Relaxed structures: InGa2As3

In InGa2As3, every As atom was replaced by P or Sb. Each began in the structure of InGa2As3, and the atoms and the lattice relaxed within its symmetry.

InGa2As3 (C2221), relaxed in r2SCAN:
{"group": "C222_1", "cell": {"a": 5.826, "b": 17.397, "c": 5.811}, "sites": [["As", "4a", 0.2281, 0, 0.5], ["As", "8c", 0.2394, 0.1708, 0.9837], ["Ga", "4b", 0, 0.0844, 0.75], ["Ga", "4b", 0, 0.2483, 0.25], ["In", "4b", 0, 0.4139, 0.75]]}

InGa2P3 (C2221), relaxed in r2SCAN:
{"group": "C222_1", "cell": {"a": 5.616, "b": 16.763, "c": 5.599}, "sites": [["Ga", "4b", 0, 0.0846, 0.75], ["Ga", "4b", 0, 0.2484, 0.25], ["In", "4b", 0, 0.4138, 0.75], ["P", "4a", 0.2266, 0, 0.5], ["P", "8c", 0.2386, 0.1711, 0.9831]]}

InGa2Sb3 (C2221), relaxed in r2SCAN:
{"group": "C222_1", "cell": {"a": 6.284, "b": 18.782, "c": 6.271}, "sites": [["Ga", "4b", 0, 0.0842, 0.75], ["Ga", "4b", 0, 0.248, 0.25], ["In", "4b", 0, 0.4142, 0.75], ["Sb", "4a", 0.2309, 0, 0.5], ["Sb", "8c", 0.241, 0.1703, 0.9849]]}

InGa2P3 (C2221), held on the lattice of InGa2As3, relaxed in r2SCAN:
{"group": "C222_1", "cell": {"a": 5.826, "b": 17.397, "c": 5.811}, "sites": [["Ga", "4b", 0, 0.0848, 0.75], ["Ga", "4b", 0, 0.2491, 0.25], ["In", "4b", 0, 0.4143, 0.75], ["P", "4a", 0.2274, 0, 0.5], ["P", "8c", 0.2392, 0.1707, 0.9848]]}
